Relaxed structures from a DFT study of Y on Ca's site in CaF2 (Fm-3m)

They can include metastable forms and reference structures, such as a clean host or a free molecule. Learned potentials proposed many of the starting structures, and made any amorphous part.

A periodic cell (Ca19F40Y, charge +1), relaxed in r2SCAN:
60
Lattice="-2.7192 5.4383 8.1575 8.1575 5.4383 2.7192 -8.1575 5.4383 -2.7192" pbc="T T T"
F -6.843 6.755 -1.408
F -4.11 4.078 -1.348
F -4.11 6.8 -1.348
Y 0.002 0.001 0
Ca -2.742 2.75 0.008
Ca -5.42 5.44 0.033
Ca 0.001 5.439 0.001
Ca -2.743 8.128 0.006
F -6.799 6.804 1.334
F -1.313 9.564 1.311
F 1.31 9.561 1.313
F -4.076 4.085 1.378
F -1.356 4.068 1.375
F 1.376 4.066 1.357
F -4.075 6.793 1.379
F -1.356 6.813 1.375
F 1.375 6.811 1.357
F -4.052 9.512 1.359
Ca 0.007 2.75 2.744
Ca -2.714 5.439 2.743
Ca 2.742 5.439 2.716
Ca 0.009 8.128 2.745
Ca -5.437 8.158 2.72
Ca -2.751 10.878 2.738
F 6.849 6.756 4.031
F -1.369 9.515 4.046
F -1.37 12.238 4.048
F -1.348 4.077 4.112
F 1.378 4.085 4.077
F -4.076 6.804 4.107
F -1.347 6.8 4.11
F 1.38 6.793 4.078
F 4.107 6.804 4.078
F -6.823 9.512 4.082
F -4.095 9.523 4.083
F 1.36 9.513 4.054
F -9.563 9.562 4.129
F -4.096 12.231 4.082
Ca 0.033 5.439 5.422
Ca -2.724 8.188 5.414
Ca 2.72 8.158 5.44
Ca -5.459 10.878 5.443
Ca -0.003 10.877 5.417
Ca -2.726 13.566 5.414
F -4.031 6.754 6.847
F -1.409 6.755 6.846
F 1.333 6.803 6.8
F -4.093 9.504 6.801
F -1.362 9.505 6.783
F 1.358 9.524 6.781
F 4.081 9.513 6.825
F -4.092 12.25 6.802
F 1.358 12.231 6.781
F -1.362 12.25 6.783
Ca 2.703 10.877 8.126
Ca 0.026 8.189 8.151
Ca 0.025 13.566 8.152
F 1.392 9.517 9.506
F 1.392 12.239 9.506
F 4.13 9.562 9.565

A periodic cell (Ca19F40Y, charge -1), relaxed in r2SCAN:
60
Lattice="-2.7192 5.4383 8.1575 8.1575 5.4383 2.7192 -8.1575 5.4383 -2.7192" pbc="T T T"
F -3.985 3.991 -1.264
F -3.987 6.9 -1.265
F -6.926 6.924 -1.235
Ca -5.429 5.445 -0.151
Ca -2.662 2.691 0.026
Ca -2.662 8.2 0.027
F -4.046 4.093 1.361
F -1.343 4.092 1.377
F 1.371 4.092 1.363
F 4.098 4.089 1.368
F -6.792 6.804 1.368
F -4.047 6.8 1.36
F -1.342 6.8 1.377
F 1.371 6.799 1.362
F 4.097 6.802 1.369
F -4.049 9.528 1.354
F -1.299 9.545 1.368
F 1.232 9.406 1.484
Ca -2.719 5.447 2.73
Ca 2.722 5.446 2.707
Ca -5.414 8.127 2.682
Ca -2.707 10.886 2.711
Ca -0.019 2.801 2.801
Ca -0.018 8.094 2.8
F -9.658 9.4 3.985
F -6.717 9.425 3.997
F -4.09 9.545 4.047
F -4.091 12.223 4.049
F -1.386 4.099 4.11
F 1.376 4.103 4.092
F -4.085 6.803 4.088
F -1.383 6.794 4.111
F 1.375 6.788 4.09
F 4.109 6.803 4.073
F 6.862 6.786 4.086
F -1.361 9.533 4.077
F 1.367 9.527 4.089
F -1.359 12.236 4.078
Ca -2.775 8.237 5.398
Ca 2.743 8.201 5.399
Ca -5.598 10.883 5.437
Ca -2.773 13.531 5.399
Y -10.605 10.88 5.456
Ca 0.028 10.883 5.46
Ca -0.003 5.446 5.624
F -1.503 6.929 6.706
F 1.441 6.905 6.717
F -4.03 6.781 6.824
F -4.076 9.533 6.801
F -1.349 9.531 6.792
F 1.369 9.53 6.812
F 4.071 9.525 6.807
F -4.076 12.235 6.802
F -1.348 12.237 6.792
F 1.368 12.238 6.812
Ca -2.689 10.883 8.148
Ca 0.006 8.033 8.166
Ca 2.709 10.886 8.179
Ca 0.007 13.737 8.167
F 4.126 9.547 9.541

A periodic cell (Ca19F40Y, atomic moments summing to 0.6 μB), relaxed in r2SCAN:
60
Lattice="-2.7192 5.4383 8.1575 8.1575 5.4383 2.7192 -8.1575 5.4383 -2.7192" pbc="T T T"
F -4.098 4.075 -1.351
F -6.852 6.772 -1.378
F -4.098 6.799 -1.35
Ca -2.72 2.683 0.004
Ca -5.434 5.437 0
Ca -0.009 5.437 0.01
Ca -2.719 8.191 0.006
F 1.306 9.54 1.341
F -4.078 4.08 1.359
F -1.359 4.082 1.372
F 1.369 4.08 1.37
F -6.79 6.799 1.357
F -4.078 6.793 1.359
F -1.359 6.79 1.372
F 1.368 6.794 1.371
F -1.272 9.438 1.427
F -4.098 9.476 1.395
Ca -2.725 5.437 2.719
Ca 2.78 5.437 2.724
Y 7.988 5.435 2.721
Ca -5.443 8.143 2.74
Ca -2.715 10.873 2.661
Ca 0.032 2.769 2.76
Ca 0.029 8.107 2.76
F -1.354 4.081 4.101
F 1.376 4.096 4.104
F -4.079 6.797 4.08
F -1.353 6.791 4.103
F 1.376 6.778 4.104
F 4.061 6.836 4.115
F 6.886 6.874 4.148
F -9.576 9.537 4.104
F -6.821 9.512 4.091
F -4.087 9.532 4.074
F -1.346 9.527 4.069
F 1.368 9.512 4.077
F -4.087 12.218 4.074
F -1.345 12.224 4.068
Ca -2.708 8.207 5.396
Ca 0.007 10.875 5.44
Ca -2.707 13.541 5.398
Ca -0.002 5.436 5.458
Ca 2.715 8.168 5.458
Ca -5.448 10.874 5.453
F -3.998 6.869 6.73
F -1.419 6.774 6.823
F 1.336 6.799 6.81
F -4.088 9.521 6.802
F -1.361 9.514 6.797
F 1.354 9.519 6.805
F 4.079 9.514 6.8
F -4.089 12.229 6.802
F -1.362 12.235 6.797
F 1.353 12.231 6.805
Ca -0.02 8.148 8.158
Ca 2.717 10.876 8.206
Ca -0.02 13.601 8.157
F 4.158 9.442 9.447
F 1.339 9.478 9.484
F 1.337 12.272 9.484

A periodic cell (Ca38F78Y, charge +1), relaxed in r2SCAN:
117
Lattice="-8.1575 5.4383 8.1575 -8.1575 -8.1575 5.4383 8.1575 5.4383 8.1575" pbc="T T T"
Y -0.001 0 0
F -1.314 -1.313 1.316
Ca -2.748 -0.001 2.748
F -1.363 1.365 4.05
F 1.362 1.364 4.048
F -4.074 -4.074 4.076
F -4.084 -1.362 4.083
F -1.361 -1.359 4.054
F -4.083 1.361 4.081
Ca -5.41 -5.409 5.437
Ca -2.717 -2.717 5.446
Ca -5.444 -0.008 5.439
Ca -0.001 0.003 5.434
Ca -2.717 2.722 5.438
Ca 2.717 2.722 5.438
F -6.845 -6.842 6.752
F -6.795 -4.101 6.795
F -4.078 -4.075 6.801
F -6.806 -1.36 6.799
F -4.08 -1.359 6.796
F -1.355 -1.36 6.799
F -6.797 1.383 6.797
F -4.078 1.356 6.795
F -1.358 1.361 6.78
F 1.358 1.359 6.783
F -6.846 4.123 6.845
F -4.104 4.078 6.795
F -1.37 4.084 6.796
F 1.37 4.084 6.794
F 4.105 4.077 6.797
Ca -2.717 0 8.148
Ca 0 2.727 8.144
Ca -8.157 -5.405 8.187
Ca -5.444 -2.71 8.156
Ca -8.158 0.005 8.16
Ca -5.41 2.69 8.156
Ca -2.722 5.439 8.158
Ca 2.722 5.438 8.156
F -9.515 -4.066 9.518
F -6.8 -4.067 9.521
F -4.083 -4.079 9.51
F -4.084 -1.357 9.514
F -1.361 -1.359 9.537
F -9.517 -1.343 9.519
F -6.798 -1.342 9.516
F -9.517 1.389 9.521
F -6.798 1.389 9.523
F -4.074 1.356 9.516
F -1.36 1.362 9.505
F 1.361 1.361 9.504
F -6.843 4.125 9.471
F -4.107 4.076 9.519
F -1.368 4.076 9.51
F 1.367 4.075 9.513
F 4.105 4.076 9.518
Ca -2.749 -2.718 10.847
Ca -0.001 0.029 10.842
Ca -8.157 -2.706 10.885
Ca -10.874 0.001 10.879
Ca -5.441 0 10.88
Ca -8.157 2.69 10.911
Ca -2.717 2.718 10.873
Ca 2.716 2.718 10.874
Ca -5.41 5.437 10.906
Ca -0.001 5.425 10.868
F -12.264 -1.357 12.235
F -9.526 -1.357 12.24
F -6.79 -1.357 12.242
F -4.051 -1.357 12.234
F -1.36 1.33 12.23
F 1.359 1.33 12.232
F -9.519 1.357 12.249
F -6.798 1.357 12.247
F -4.084 1.364 12.236
F -6.797 4.079 12.216
F -4.075 4.076 12.239
F -1.36 4.061 12.237
F 1.359 4.062 12.234
F -4.075 6.798 12.242
F -1.358 6.786 12.232
F 1.357 6.785 12.234
F -1.315 -1.406 12.282
Ca -8.158 -0.008 13.609
Ca -2.748 0.029 13.597
Ca -5.441 2.72 13.605
Ca 0 2.714 13.593
Ca -2.715 5.429 13.596
Ca -0.001 8.124 13.566
F -1.312 -1.403 14.908
F -12.264 -1.358 14.956
F -9.528 -1.365 14.959
F -6.788 -1.365 14.957
F -4.054 -1.359 14.959
F -1.362 1.337 14.956
F -9.517 1.36 14.97
F -6.8 1.358 14.973
F -4.08 1.364 14.957
F -6.803 4.079 14.954
F -4.078 4.078 14.956
F -1.352 4.079 14.954
F -4.08 6.794 14.951
F -1.363 6.819 14.957
F -1.312 9.561 15.001
Ca -10.875 -0.003 16.315
Ca -5.441 -0.002 16.315
Ca -8.157 2.716 16.319
Ca -2.715 2.727 16.314
Ca -5.441 5.436 16.306
Ca -2.748 8.128 16.316
F -9.521 1.355 17.704
F -6.796 1.354 17.703
F -4.075 1.359 17.671
F -6.797 4.078 17.698
F -4.074 4.082 17.67
F -4.085 6.793 17.676
Ca -5.41 2.72 19.004
F -6.844 4.033 20.436

A periodic cell (Ca19F40Y, charge +1), relaxed in HSE06:
60
Lattice="-2.7192 5.4383 8.1575 8.1575 5.4383 2.7192 -8.1575 5.4383 -2.7192" pbc="T T T"
F -6.843 6.755 -1.408
F -4.11 4.078 -1.348
F -4.11 6.8 -1.348
Y 0.002 0.001 0
Ca -2.742 2.75 0.008
Ca -5.42 5.44 0.033
Ca 0.001 5.439 0.001
Ca -2.743 8.128 0.006
F -6.799 6.804 1.334
F -1.313 9.564 1.311
F 1.31 9.561 1.313
F -4.076 4.085 1.378
F -1.356 4.068 1.375
F 1.376 4.066 1.357
F -4.075 6.793 1.379
F -1.356 6.813 1.375
F 1.375 6.811 1.357
F -4.052 9.512 1.359
Ca 0.007 2.75 2.744
Ca -2.714 5.439 2.743
Ca 2.742 5.439 2.716
Ca 0.009 8.128 2.745
Ca -5.437 8.158 2.72
Ca -2.751 10.878 2.738
F 6.849 6.756 4.031
F -1.369 9.515 4.046
F -1.37 12.238 4.048
F -1.348 4.077 4.112
F 1.378 4.085 4.077
F -4.076 6.804 4.107
F -1.347 6.8 4.11
F 1.38 6.793 4.078
F 4.107 6.804 4.078
F -6.823 9.512 4.082
F -4.095 9.523 4.083
F 1.36 9.513 4.054
F -9.563 9.562 4.129
F -4.096 12.231 4.082
Ca 0.033 5.439 5.422
Ca -2.724 8.188 5.414
Ca 2.72 8.158 5.44
Ca -5.459 10.878 5.443
Ca -0.003 10.877 5.417
Ca -2.726 13.566 5.414
F -4.031 6.754 6.847
F -1.409 6.755 6.846
F 1.333 6.803 6.8
F -4.093 9.504 6.801
F -1.362 9.505 6.783
F 1.358 9.524 6.781
F 4.081 9.513 6.825
F -4.092 12.25 6.802
F 1.358 12.231 6.781
F -1.362 12.25 6.783
Ca 2.703 10.877 8.126
Ca 0.026 8.189 8.151
Ca 0.025 13.566 8.152
F 1.392 9.517 9.506
F 1.392 12.239 9.506
F 4.13 9.562 9.565

A periodic cell (Ca19F40Y, net moment 1 μB), relaxed in HSE06:
60
Lattice="-2.7192 5.4383 8.1575 8.1575 5.4383 2.7192 -8.1575 5.4383 -2.7192" pbc="T T T"
F -4.083 4.07 -1.348
F -6.851 6.84 -1.316
F -4.084 6.81 -1.348
Y 0.001 0.001 0
Ca -2.714 2.706 -0.001
Ca -5.44 5.44 -0.015
Ca 0.001 5.44 0
Ca -2.713 8.173 -0.002
F -4.078 4.081 1.351
F -1.357 4.085 1.359
F 1.368 4.088 1.365
F -6.795 6.801 1.368
F -4.077 6.799 1.352
F -1.357 6.795 1.359
F 1.368 6.792 1.365
F -4.068 9.507 1.364
F -1.3 9.475 1.399
F 1.306 9.478 1.403
Ca -2.724 5.439 2.713
Ca 2.75 5.44 2.72
Ca -5.438 8.156 2.72
Ca -2.714 10.879 2.689
Ca 0.007 2.769 2.763
Ca 0.008 8.111 2.761
F -9.575 9.475 4.041
F -1.366 4.09 4.086
F 1.37 4.097 4.095
F -4.079 6.801 4.071
F -1.366 6.79 4.086
F 1.37 6.784 4.095
F 4.09 6.811 4.083
F 6.858 6.843 4.118
F -6.806 9.507 4.076
F -4.087 9.534 4.063
F -1.351 9.528 4.072
F 1.362 9.517 4.088
F -4.087 12.222 4.064
F -1.352 12.228 4.072
Ca -2.725 8.207 5.397
Ca 2.721 8.162 5.439
Ca -5.467 10.879 5.439
Ca 0.007 10.879 5.446
Ca -2.724 13.549 5.396
Ca -0.003 5.439 5.47
F -4.023 6.84 6.756
F -1.417 6.844 6.76
F 1.351 6.811 6.795
F -4.085 9.526 6.793
F -1.36 9.523 6.8
F 1.36 9.519 6.807
F 4.079 9.517 6.791
F -4.085 12.23 6.793
F -1.36 12.233 6.8
F 1.361 12.237 6.807
Ca -0.003 8.145 8.16
Ca 2.723 10.878 8.173
Ca -0.004 13.612 8.16
F 1.366 9.508 9.507
F 4.134 9.478 9.475
F 1.366 12.248 9.507

A periodic cell (Ca19F40Y, charge -1), relaxed in HSE06:
60
Lattice="-2.7192 5.4383 8.1575 8.1575 5.4383 2.7192 -8.1575 5.4383 -2.7192" pbc="T T T"
F -3.981 3.99 -1.263
F -3.981 6.902 -1.262
F -6.937 6.92 -1.237
Ca -5.42 5.445 -0.153
Ca -2.666 2.692 0.025
Ca -2.664 8.2 0.026
F -4.045 4.089 1.37
F -1.342 4.091 1.375
F 1.372 4.094 1.361
F 4.1 4.092 1.372
F -6.792 6.805 1.373
F -4.045 6.803 1.37
F -1.343 6.8 1.376
F 1.372 6.797 1.361
F 4.1 6.799 1.371
F -4.049 9.527 1.354
F -1.308 9.544 1.366
F 1.22 9.41 1.482
Ca -2.72 5.446 2.731
Ca 2.721 5.447 2.701
Ca -5.415 8.127 2.682
Ca -2.709 10.884 2.711
Ca -0.02 2.799 2.798
Ca -0.019 8.093 2.798
F -9.67 9.406 3.988
F -6.712 9.424 3.994
F -1.383 4.096 4.102
F 1.375 4.098 4.083
F -4.085 6.805 4.09
F -1.382 6.796 4.103
F 1.375 6.794 4.083
F 4.109 6.803 4.074
F 6.85 6.785 4.085
F -4.082 9.541 4.05
F -1.362 9.53 4.077
F 1.366 9.525 4.093
F -4.082 12.227 4.051
F -1.362 12.238 4.077
Ca -2.773 8.236 5.401
Ca 2.742 8.203 5.4
Ca -5.603 10.884 5.438
Ca -2.773 13.532 5.401
Y -10.601 10.883 5.456
Ca 0.03 10.884 5.466
Ca 0.005 5.446 5.627
F -1.513 6.925 6.708
F 1.446 6.906 6.713
F -4.038 6.784 6.825
F -4.07 9.531 6.8
F -1.348 9.533 6.792
F 1.371 9.534 6.812
F 4.071 9.524 6.81
F -4.071 12.238 6.8
F -1.348 12.236 6.791
F 1.371 12.234 6.812
Ca -2.683 10.885 8.145
Ca 0.014 8.028 8.166
Ca 2.704 10.884 8.182
Ca 0.013 13.74 8.166
F 4.12 9.547 9.544

A periodic cell (Ca19F40Y, net moment 1 μB), relaxed in HSE06:
60
Lattice="-2.7192 5.4383 8.1575 8.1575 5.4383 2.7192 -8.1575 5.4383 -2.7192" pbc="T T T"
F -4.102 4.079 -1.354
F -6.847 6.774 -1.38
F -4.103 6.793 -1.354
Ca -2.731 2.686 0.005
Ca -5.433 5.437 0.006
Ca -0.012 5.436 0.012
Ca -2.733 8.187 0.001
F 1.309 9.538 1.339
F -4.079 4.081 1.359
F -1.359 4.082 1.372
F 1.368 4.078 1.373
F -6.79 6.802 1.356
F -4.078 6.792 1.36
F -1.36 6.793 1.372
F 1.368 6.795 1.372
F -1.267 9.446 1.42
F -4.091 9.478 1.394
Ca -2.731 5.435 2.719
Ca 2.783 5.437 2.73
Y 8.011 5.44 2.721
Ca -5.437 8.146 2.737
Ca -2.729 10.878 2.668
Ca 0.026 2.761 2.758
Ca 0.031 8.109 2.76
F -1.351 4.079 4.101
F 1.371 4.09 4.099
F -4.079 6.797 4.079
F -1.353 6.795 4.1
F 1.372 6.782 4.1
F 4.065 6.834 4.112
F 6.89 6.862 4.138
F -9.572 9.535 4.106
F -6.824 9.512 4.089
F -4.085 9.526 4.081
F -1.351 9.523 4.072
F 1.367 9.509 4.075
F -4.086 12.223 4.081
F -1.351 12.225 4.074
Ca -2.711 8.202 5.401
Ca -5.448 10.876 5.45
Ca 0.009 10.874 5.438
Ca -2.713 13.548 5.398
Ca 0 5.438 5.455
Ca 2.72 8.166 5.457
F -3.994 6.859 6.74
F -1.414 6.775 6.825
F 1.333 6.799 6.808
F -4.091 9.521 6.805
F -1.364 9.513 6.797
F 1.352 9.517 6.795
F 4.078 9.515 6.798
F -4.089 12.229 6.806
F -1.363 12.238 6.797
F 1.353 12.234 6.796
Ca -0.011 8.153 8.157
Ca 2.707 10.873 8.197
Ca -0.011 13.596 8.159
F 1.34 9.482 9.488
F 4.166 9.454 9.461
F 1.341 12.268 9.488

A periodic cell (Ca19F40Y, charge +1), relaxed in DD-RSH-CAM:
60
Lattice="-2.7192 5.4383 8.1575 8.1575 5.4383 2.7192 -8.1575 5.4383 -2.7192" pbc="T T T"
F -6.856 6.742 -1.418
F -4.116 4.076 -1.347
F -4.113 6.802 -1.347
Y -0.001 0 0.001
Ca -2.739 2.751 0.006
Ca -5.422 5.439 0.033
Ca 0 5.439 0
Ca -2.738 8.128 0.009
F -6.799 6.805 1.329
F -1.301 9.575 1.299
F 1.3 9.573 1.302
F -4.075 4.085 1.378
F -1.356 4.066 1.378
F 1.377 4.066 1.358
F -4.076 6.793 1.378
F -1.356 6.812 1.377
F 1.377 6.812 1.358
F -4.049 9.511 1.358
Ca 0.008 2.75 2.741
Ca -2.714 5.44 2.744
Ca 2.746 5.439 2.715
Ca 0.006 8.129 2.74
Ca -5.438 8.158 2.72
Ca -2.749 10.876 2.734
F 6.858 6.746 4.02
F -1.37 9.514 4.043
F 1.358 9.511 4.049
F -1.372 12.24 4.042
F -1.347 4.077 4.116
F 1.378 4.086 4.076
F -4.075 6.805 4.11
F -1.346 6.801 4.117
F 1.378 6.793 4.076
F 4.111 6.805 4.078
F -6.827 9.511 4.081
F -4.095 9.525 4.082
F -9.574 9.574 4.14
F -4.096 12.231 4.082
Ca 0.034 5.438 5.424
Ca -2.726 8.189 5.418
Ca 2.72 8.159 5.437
Ca -5.463 10.875 5.444
Ca -0.004 10.878 5.413
Ca -2.723 13.566 5.419
F 1.33 6.806 6.801
F -4.094 9.504 6.802
F -1.361 9.504 6.782
F 1.358 9.523 6.782
F 4.081 9.511 6.829
F 1.358 12.23 6.781
F -4.095 12.251 6.8
F -1.361 12.251 6.782
F -4.018 6.743 6.858
F -1.418 6.744 6.858
Ca 2.705 10.879 8.127
Ca 0.021 8.189 8.152
Ca 0.023 13.566 8.151
F 1.398 9.514 9.506
F 1.397 12.24 9.506
F 4.14 9.572 9.575

A periodic cell (Ca19F40Y, net moment 1 μB), relaxed in DD-RSH-CAM:
60
Lattice="-2.7192 5.4383 8.1575 8.1575 5.4383 2.7192 -8.1575 5.4383 -2.7192" pbc="T T T"
F -4.103 4.081 -1.354
F -6.853 6.769 -1.386
F -4.105 6.792 -1.355
Ca -2.726 2.689 0.005
Ca -5.435 5.437 0.006
Ca -0.01 5.436 0.012
Ca -2.728 8.183 0
F 1.302 9.543 1.333
F -4.079 4.082 1.357
F -1.357 4.085 1.372
F 1.366 4.075 1.374
F -6.791 6.803 1.357
F -4.077 6.792 1.358
F -1.357 6.789 1.373
F 1.367 6.797 1.373
F -1.262 9.44 1.428
F -4.088 9.481 1.392
Ca -2.73 5.434 2.718
Ca 2.777 5.437 2.731
Y 7.983 5.44 2.722
Ca -5.435 8.15 2.733
Ca -2.723 10.878 2.672
Ca 0.024 2.757 2.756
Ca 0.029 8.113 2.758
F -1.35 4.078 4.102
F 1.366 4.087 4.098
F -4.078 6.799 4.073
F -1.351 6.796 4.1
F 1.368 6.784 4.098
F 4.068 6.831 4.11
F 6.895 6.868 4.146
F -9.577 9.541 4.114
F -6.826 9.512 4.089
F -4.082 9.524 4.082
F -1.352 9.521 4.08
F 1.367 9.508 4.075
F -4.084 12.225 4.082
F -1.351 12.228 4.083
Ca -2.712 8.198 5.404
Ca -5.448 10.876 5.447
Ca 0.01 10.874 5.439
Ca -2.714 13.552 5.4
Ca -0.003 5.438 5.455
Ca 2.723 8.162 5.454
F -3.988 6.865 6.733
F -1.419 6.77 6.833
F 1.331 6.799 6.808
F -4.089 9.525 6.804
F -1.362 9.511 6.797
F 1.354 9.515 6.794
F 4.079 9.513 6.792
F -4.087 12.225 6.805
F -1.362 12.24 6.798
F 1.355 12.235 6.794
Ca -0.01 8.155 8.159
Ca 2.713 10.873 8.194
Ca -0.009 13.595 8.161
F 4.172 9.448 9.455
F 1.341 9.484 9.489
F 1.343 12.266 9.49

A periodic cell (Ca19F40Y, charge -1), relaxed in DD-RSH-CAM:
60
Lattice="-2.7192 5.4383 8.1575 8.1575 5.4383 2.7192 -8.1575 5.4383 -2.7192" pbc="T T T"
F -3.975 3.985 -1.258
F -3.974 6.907 -1.257
F -6.953 6.92 -1.236
Ca -5.415 5.446 -0.15
Ca -2.667 2.692 0.024
Ca -2.666 8.2 0.024
F -4.044 4.084 1.379
F -1.344 4.09 1.376
F 1.37 4.096 1.362
F 4.103 4.097 1.376
F -6.793 6.807 1.378
F -4.044 6.808 1.379
F -1.345 6.801 1.377
F 1.369 6.795 1.362
F 4.104 6.794 1.375
F -4.048 9.528 1.356
F -1.314 9.545 1.363
F 1.203 9.409 1.484
Ca -2.721 5.445 2.731
Ca 2.721 5.446 2.7
Ca -5.417 8.129 2.684
Ca -2.708 10.883 2.711
Ca -0.021 2.795 2.794
Ca -0.02 8.096 2.794
F -9.684 9.405 3.985
F -6.704 9.421 3.989
F -1.382 4.093 4.094
F 1.376 4.093 4.075
F -4.085 6.806 4.09
F -1.382 6.798 4.095
F 1.376 6.799 4.076
F 4.11 6.803 4.076
F 6.843 6.785 4.082
F -4.075 9.537 4.052
F -1.364 9.528 4.077
F 1.364 9.524 4.097
F -4.074 12.231 4.052
F -1.365 12.24 4.077
Ca -2.772 8.232 5.404
Ca 2.74 8.202 5.403
Ca -5.601 10.884 5.439
Ca -2.772 13.537 5.404
Y -10.594 10.885 5.454
Ca 0.029 10.885 5.468
Ca 0.009 5.446 5.622
F -1.527 6.926 6.705
F 1.453 6.909 6.708
F -4.041 6.784 6.826
F -4.066 9.528 6.801
F -1.35 9.536 6.79
F 1.375 9.539 6.81
F 4.072 9.523 6.809
F -4.066 12.241 6.801
F -1.35 12.233 6.789
F 1.375 12.23 6.81
Ca -2.681 10.885 8.145
Ca 0.018 8.032 8.166
Ca 2.705 10.884 8.183
Ca 0.017 13.736 8.166
F 4.117 9.546 9.546

A periodic cell (Ca19F40Y, net moment 1 μB), relaxed in DD-RSH-CAM:
60
Lattice="-2.7192 5.4383 8.1575 8.1575 5.4383 2.7192 -8.1575 5.4383 -2.7192" pbc="T T T"
F -4.085 4.075 -1.354
F -4.085 6.805 -1.353
F -6.835 6.84 -1.317
Y 0.001 0.001 0
Ca -2.713 2.715 -0.001
Ca -5.442 5.439 -0.006
Ca 0.001 5.441 0
Ca -2.713 8.164 -0.002
F -4.078 4.08 1.352
F -1.357 4.087 1.358
F 1.366 4.089 1.366
F -6.796 6.802 1.372
F -4.078 6.8 1.352
F -1.358 6.793 1.359
F 1.367 6.791 1.366
F -4.067 9.512 1.361
F -1.318 9.476 1.399
F 1.322 9.478 1.402
Ca -2.723 5.439 2.713
Ca 2.74 5.44 2.72
Ca -5.438 8.158 2.72
Ca -2.712 10.879 2.701
Ca 0.006 2.757 2.753
Ca 0.006 8.123 2.751
F -9.557 9.476 4.041
F -1.363 4.086 4.079
F 1.367 4.092 4.092
F -4.078 6.802 4.067
F -1.363 6.794 4.079
F 1.367 6.788 4.092
F 4.091 6.805 4.08
F 6.84 6.842 4.117
F -6.807 9.513 4.079
F -4.084 9.53 4.067
F -1.354 9.524 4.079
F 1.361 9.516 4.092
F -4.084 12.226 4.067
F -1.355 12.232 4.079
Ca -2.723 8.195 5.407
Ca 2.721 8.16 5.439
Ca -5.457 10.879 5.438
Ca 0.006 10.879 5.446
Ca -2.723 13.561 5.407
Ca -0.005 5.439 5.458
F -4.039 6.84 6.756
F -1.399 6.842 6.76
F 1.35 6.806 6.798
F -4.084 9.527 6.793
F -1.36 9.525 6.8
F 1.361 9.518 6.806
F 4.079 9.517 6.787
F -4.083 12.229 6.792
F -1.36 12.232 6.8
F 1.361 12.238 6.807
Ca -0.003 8.154 8.161
Ca 2.725 10.878 8.165
Ca -0.004 13.603 8.16
F 1.368 9.514 9.512
F 4.118 9.478 9.475
F 1.368 12.243 9.512
